Trigonal LiSiNO from first principles

LiSiNO was built from LiGeNO (R3m) by replacing Ge by Si.

Structure relaxed by r2SCAN in the program VASP. Also run on that structure: the hybrid HSE06 (VASP).

Computing times, on virtual CPUs of a shared Intel Xeon server
Method | k-points | One run
r2SCAN (VASP) | 11×11×11 | not given
rSCAN (GPAW) | 11×11×11 | 8.2 min on 2 CPUs
SCAN+rVV10 (VASP) | 11×11×11 | not given
B1WC (VASP) | 6×6×6 | not given
HSE06 (VASP) | 6×6×6 | not given
RPA@r2SCAN (VASP) | n/a | not given
HSE06+BSE (VASP) | 9×9×9 | not given
One run is the wall time to compute the 4-atom cell from scratch, at fixed geometry with those k-points, plus any analysis of its bands, orbitals and charges, which differs between methods. The time of a method with +BSE in its name includes its semilocal bands and screening, but not the run whose gap it borrows. The RPA's time for a cell covers about twenty starts of its program, on the primitive cell and several k-meshes, which count as one run.

A mobility here is the drift mobility that phonons alone allow, with no impurities, defects or alloy disorder; a Hall mobility can be 0.6 to 2 times that. It is from the Boltzmann equation at the r2SCAN geometry, with bands fitted to a separate HSE06 run and spin–orbit coupling added. The phonons and couplings are PBEsol's, as the program for them takes no meta-GGA. The phonons are adjusted to match the speeds of sound and zone-centre vibrations of r2SCAN (VASP), and PBEsol's permittivity is lowered by a rule tuned to measured ones. In tests with r2SCAN the mobility was 0.7 to 1.2 times the highest measured one for the purest crystals (Si, Ge, GaAs and InP). Across 33 crystals this ratio was typically 1.3, as it was with PBEsol, and between 0.8 and 5 in four cases out of five. A change of under about 10% can be numerical. A review of the runs doubts the electron mobility at 300 K (mean over directions) from r2SCAN (VASP), as the result may have an error that comes from the set-up or the analysis.

The crystal is trigonal (R3m). Its primitive cell in POSCAR format:
LiSiNO
1.0
-2.9173 0 0
1.4586 -2.5264 0
1.4586 0.8421 5.1291
Li N O Si
1 1 1 1
Direct
0.0016 0.0008 0.0024
0.2782 0.1391 0.4172
0.2298 0.6149 0.8447
0.0228 0.5114 0.5342

At 0 K, r2SCAN finds no imaginary vibration at the zone centre. The RPA's numerical error is about 5 meV per atom in a crystal with a clear gap and 15 in one without, or at times three times that, so it doesn't resolve smaller differences. In RPA@r2SCAN (VASP), at the r2SCAN geometry, this crystal's formation energy from the elements is −1.934 eV/atom.

Property | r2SCAN | HSE06
Band gap (eV) | 4.76 | 5.75
Formation energy (eV/atom) | −1.986 | n/a
Volume per atom (Å³) | 9.45 | n/a
Electron mobility at 300 K (mean over directions), in cm²/(V s) | 160 | n/a

In r2SCAN the gap is indirect; the valence edge is mainly O p. Excitons were added by the Bethe-Salpeter equation (HSE06+BSE, in VASP), on r2SCAN bands moved rigidly to the gap of HSE06. In tests, such excitons' binding energies lay 10 to 90% above those of published calculations. The ions are held still. In a polar crystal their screening weakens the real binding, at times severalfold if it is well under 1 eV. The equation's k-mesh and limited bands can put its refractive index 5% off, or 10% near the absorption edge. HSE06's gap is often 1 to 3 eV too narrow in a wide-gap crystal, and about 1 eV in a thin film, which puts the excitons too low by as much, and an index up to 15% too high. In HSE06+BSE, the lowest direct exciton's binding energy is 0.79 eV, the lowest bright exciton's energy is 5.52 eV and the mean refractive index at 589 nm is 1.93. The binding energy counts from the smallest direct gap, and that exciton is dark or weak.

A sample of this composition has been made, with a cell that fits Pca21 (quoted by Wikipedia (n.d.)).